Relaxed structures: Cs5HF4

In Cs5HF4, every Cs atom was replaced by Li, Na or Tl. Each began in the structure of Cs5HF4, and the atoms and the lattice relaxed within its symmetry.

Cs5HF4 (C2/m), relaxed in PBEsol (Quantum ESPRESSO):
{"group": "C2/m", "cell": {"a": 14.061, "b": 4.233, "c": 10.389, "beta": 119.55}, "sites": [["Cs", "2a", 0, 0, 0], ["Cs", "4i", 0.1039, 0.5, 0.3957], ["Cs", "4i", 0.2016, 0, 0.8051], ["F", "4i", 0.0978, 0.5, 0.8992], ["F", "4i", 0.2016, 0, 0.2971], ["H", "2c", 0, 0, 0.5]]}

Li5HF4 (C2/m), relaxed in PBEsol (Quantum ESPRESSO):
{"group": "C2/m", "cell": {"a": 9.407, "b": 2.831, "c": 6.947, "beta": 119.51}, "sites": [["F", "4i", 0.0999, 0.5, 0.9001], ["F", "4i", 0.2002, 0, 0.2998], ["H", "2c", 0, 0, 0.5], ["Li", "2a", 0, 0, 0], ["Li", "4i", 0.1011, 0.5, 0.399], ["Li", "4i", 0.1997, 0, 0.8002]]}

Na5HF4 (C2/m), relaxed in PBEsol (Quantum ESPRESSO):
{"group": "C2/m", "cell": {"a": 10.949, "b": 3.305, "c": 8.086, "beta": 119.52}, "sites": [["F", "4i", 0.1, 0.5, 0.9012], ["F", "4i", 0.1999, 0, 0.2989], ["H", "2c", 0, 0, 0.5], ["Na", "2a", 0, 0, 0], ["Na", "4i", 0.1017, 0.5, 0.3979], ["Na", "4i", 0.2006, 0, 0.802]]}

Tl5HF4 (C2/m), unstable to distortion according to a learned potential, relaxed in PBEsol (Quantum ESPRESSO):
{"group": "C2/m", "cell": {"a": 12.78, "b": 3.867, "c": 9.481, "beta": 119.63}, "sites": [["F", "4i", 0.1006, 0.5, 0.8949], ["F", "4i", 0.1996, 0, 0.3081], ["H", "2c", 0, 0, 0.5], ["Tl", "2a", 0, 0, 0], ["Tl", "4i", 0.0968, 0.5, 0.4032], ["Tl", "4i", 0.1955, 0, 0.7911]]}

Tl5HF4 (C2/m), held on the lattice of Cs5HF4, relaxed in r2SCAN (VASP):
{"group": "C2/m", "cell": {"a": 14.244, "b": 4.287, "c": 10.526, "beta": 119.57}, "sites": [["F", "4i", 0.0628, 0.5, 0.796], ["F", "4i", 0.1199, 0, 0.2785], ["H", "2c", 0, 0, 0.5], ["Tl", "2a", 0, 0, 0], ["Tl", "4i", 0.1203, 0.5, 0.4083], ["Tl", "4i", 0.1355, 0, 0.7354]]}

Tl5HF4 (C2/m), held on the lattice of Cs5HF4, relaxed in PBEsol (Quantum ESPRESSO):
{"group": "C2/m", "cell": {"a": 14.062, "b": 4.233, "c": 10.39, "beta": 119.55}, "sites": [["F", "4i", 0.068, 0.5, 0.8007], ["F", "4i", 0.1257, 0, 0.2808], ["H", "2c", 0, 0, 0.5], ["Tl", "2a", 0, 0, 0], ["Tl", "4i", 0.1166, 0.5, 0.4086], ["Tl", "4i", 0.1403, 0, 0.7351]]}
